Relaxed structures: Mg2Pd3Sn2

In Mg2Pd3Sn2, one Pd atom in 12 (site 2 of 3) was replaced by Li, Ag or Cd. All runs used one cell of 28 atoms, in which the atoms and the lattice relaxed.

Li substituting for Pd (site 2 of 3) in Mg2Pd3Sn2 (R3m), 1 in 12, relaxed in r2SCAN:
{"group": "R3m", "cell": {"a": 9.06, "c": 21.844}, "sites": [["Li", "3a", 0, 0, 0.8871], ["Mg", "3a", 0, 0, 0.0158], ["Mg", "3a", 0, 0, 0.5004], ["Mg", "9b", 0.1667, 0.3334, 0.3422], ["Mg", "9b", 0.1717, 0.3433, 0.8322], ["Pd", "3a", 0, 0, 0.3764], ["Pd", "3a", 0, 0, 0.6307], ["Pd", "9b", 0.0006, 0.5003, 0.3763], ["Pd", "9b", 0.0011, 0.5005, 0.8806], ["Pd", "9b", 0.0059, 0.503, 0.6274], ["Sn", "3a", 0, 0, 0.2521], ["Sn", "3a", 0, 0, 0.7581], ["Sn", "9b", 0.0035, 0.5018, 0.2508], ["Sn", "9b", 0.1683, 0.3366, 0.089]]}

Li substituting for Pd (site 2 of 3) in Mg2Pd3Sn2 (R3m), 1 in 12, relaxed in PBEsol:
{"group": "R3m", "cell": {"a": 9.02, "c": 21.708}, "sites": [["Li", "3a", 0, 0, 0.3873], ["Mg", "3a", 0, 0, 0.0003], ["Mg", "3a", 0, 0, 0.5157], ["Mg", "9b", 0.1667, 0.3335, 0.8427], ["Mg", "9b", 0.1713, 0.3426, 0.3321], ["Pd", "3a", 0, 0, 0.1303], ["Pd", "3a", 0, 0, 0.8761], ["Pd", "9b", 0.0005, 0.5003, 0.8757], ["Pd", "9b", 0.0011, 0.5006, 0.3813], ["Pd", "9b", 0.0052, 0.5026, 0.1274], ["Sn", "3a", 0, 0, 0.2583], ["Sn", "3a", 0, 0, 0.7517], ["Sn", "9b", 0.003, 0.5015, 0.7502], ["Sn", "9b", 0.1682, 0.3365, 0.5893]]}

Ag substituting for Pd (site 2 of 3) in Mg2Pd3Sn2 (R3m), 1 in 12, relaxed in r2SCAN:
{"group": "R3m", "cell": {"a": 9.071, "c": 21.941}, "sites": [["Ag", "3a", 0, 0, 0.8809], ["Mg", "3a", 0, 0, 0.0127], ["Mg", "3a", 0, 0, 0.5], ["Mg", "9b", 0.0012, 0.5006, 0.0092], ["Mg", "9b", 0.1714, 0.3429, 0.8327], ["Pd", "3a", 0, 0, 0.3771], ["Pd", "3a", 0, 0, 0.6296], ["Pd", "9b", 0, 0.5, 0.3769], ["Pd", "9b", 0.0011, 0.5005, 0.8807], ["Pd", "9b", 0.0021, 0.5011, 0.6285], ["Sn", "3a", 0, 0, 0.2523], ["Sn", "3a", 0, 0, 0.7547], ["Sn", "9b", 0.0062, 0.5031, 0.2521], ["Sn", "9b", 0.1675, 0.3351, 0.0894]]}

Ag substituting for Pd (site 2 of 3) in Mg2Pd3Sn2 (R3m), 1 in 12, relaxed in PBEsol:
{"group": "R3m", "cell": {"a": 9.032, "c": 21.805}, "sites": [["Ag", "3a", 0, 0, 0.8814], ["Mg", "3a", 0, 0, 0.0129], ["Mg", "3a", 0, 0, 0.4999], ["Mg", "9b", 0.0011, 0.5005, 0.0096], ["Mg", "9b", 0.1711, 0.3422, 0.8326], ["Pd", "3a", 0, 0, 0.3767], ["Pd", "3a", 0, 0, 0.6294], ["Pd", "9b", 0.0011, 0.5006, 0.8815], ["Pd", "9b", 0.0019, 0.5009, 0.6284], ["Pd", "9b", 0.1667, 0.3333, 0.7097], ["Sn", "3a", 0, 0, 0.2519], ["Sn", "3a", 0, 0, 0.7549], ["Sn", "9b", 0.0058, 0.5029, 0.2516], ["Sn", "9b", 0.1675, 0.3351, 0.0896]]}

Cd substituting for Pd (site 2 of 3) in Mg2Pd3Sn2 (R3m), 1 in 12, relaxed in r2SCAN:
{"group": "R3m", "cell": {"a": 9.114, "c": 21.999}, "sites": [["Cd", "3a", 0, 0, 0.3823], ["Mg", "3a", 0, 0, 0.5178], ["Mg", "3a", 0, 0, 0.9999], ["Mg", "9b", 0.0026, 0.5013, 0.509], ["Mg", "9b", 0.1774, 0.3548, 0.3317], ["Pd", "3a", 0, 0, 0.1303], ["Pd", "3a", 0, 0, 0.8775], ["Pd", "9b", 0.0007, 0.5004, 0.877], ["Pd", "9b", 0.0016, 0.5008, 0.3805], ["Pd", "9b", 0.0061, 0.503, 0.1272], ["Sn", "3a", 0, 0, 0.2537], ["Sn", "3a", 0, 0, 0.7536], ["Sn", "9b", 0.0121, 0.506, 0.7528], ["Sn", "9b", 0.169, 0.338, 0.5887]]}

Cd substituting for Pd (site 2 of 3) in Mg2Pd3Sn2 (R3m), 1 in 12, relaxed in PBEsol:
{"group": "R3m", "cell": {"a": 9.074, "c": 21.86}, "sites": [["Cd", "3a", 0, 0, 0.3826], ["Mg", "3a", 0, 0, 0.5178], ["Mg", "3a", 0, 0, 0.9999], ["Mg", "9b", 0.0024, 0.5012, 0.5094], ["Mg", "9b", 0.1768, 0.3536, 0.3316], ["Pd", "3a", 0, 0, 0.13], ["Pd", "3a", 0, 0, 0.8772], ["Pd", "9b", 0.0006, 0.5003, 0.8764], ["Pd", "9b", 0.0018, 0.5009, 0.3812], ["Pd", "9b", 0.0053, 0.5027, 0.1274], ["Sn", "3a", 0, 0, 0.2538], ["Sn", "3a", 0, 0, 0.7533], ["Sn", "9b", 0.0116, 0.5058, 0.7522], ["Sn", "9b", 0.1689, 0.3379, 0.5889]]}
